Relaxed structures: V5Ge

In V5Ge, a fraction x of the V atoms was replaced by Nb. Every composition used one cell of 6 atoms with 5 of these sites, and the atoms and the lattice relaxed.

NbV4Ge (Cmmm), relaxed in PBEsol:
{"group": "Cmmm", "cell": {"a": 4.257, "b": 12.398, "c": 3.176}, "sites": [["Ge", "2c", 0, 0.5, 0.5], ["Nb", "2a", 0, 0, 0], ["V", "4i", 0, 0.3245, 0], ["V", "4j", 0, 0.1676, 0.5]]}

NbV4Ge (Cmmm), relaxed in HSE06:
{"group": "Cmmm", "cell": {"a": 4.244, "b": 12.443, "c": 3.201}, "sites": [["Ge", "2c", 0, 0.5, 0.5], ["Nb", "2a", 0, 0, 0], ["V", "4i", 0, 0.324, 0], ["V", "4j", 0, 0.1669, 0.5]]}

Nb3V2Ge (Cmmm), relaxed in PBEsol:
{"group": "Cmmm", "cell": {"a": 4.268, "b": 13.091, "c": 3.328}, "sites": [["Ge", "2c", 0, 0.5, 0.5], ["Nb", "2a", 0, 0, 0], ["Nb", "4i", 0, 0.3313, 0], ["V", "4j", 0, 0.1616, 0.5]]}

Nb3V2Ge (Cmmm), relaxed in HSE06:
{"group": "Cmmm", "cell": {"a": 4.287, "b": 13.148, "c": 3.35}, "sites": [["Ge", "2c", 0, 0.5, 0.5], ["Nb", "2a", 0, 0, 0], ["Nb", "4i", 0, 0.3304, 0], ["V", "4j", 0, 0.1601, 0.5]]}

Nb4VGe (Amm2), relaxed in PBEsol:
{"group": "Amm2", "cell": {"a": 3.377, "b": 4.349, "c": 13.295}, "sites": [["Ge", "2b", 0.5, 0, 0.4981], ["Nb", "2a", 0, 0, 0.0063], ["Nb", "2a", 0, 0, 0.3299], ["Nb", "2a", 0, 0, 0.6657], ["Nb", "2b", 0.5, 0, 0.8387], ["V", "2b", 0.5, 0, 0.1613]]}

Nb4VGe (Amm2), relaxed in HSE06:
{"group": "Amm2", "cell": {"a": 3.406, "b": 4.362, "c": 13.349}, "sites": [["Ge", "2b", 0.5, 0, 0.498], ["Nb", "2a", 0, 0, 0.0067], ["Nb", "2a", 0, 0, 0.3294], ["Nb", "2a", 0, 0, 0.6659], ["Nb", "2b", 0.5, 0, 0.8397], ["V", "2b", 0.5, 0, 0.1603]]}

Nb5Ge (Cmmm), relaxed in HSE06:
{"group": "Cmmm", "cell": {"a": 4.407, "b": 13.555, "c": 3.475}, "sites": [["Ge", "2c", 0, 0.5, 0.5], ["Nb", "2a", 0, 0, 0], ["Nb", "4i", 0, 0.3336, 0], ["Nb", "4j", 0, 0.1596, 0.5]]}
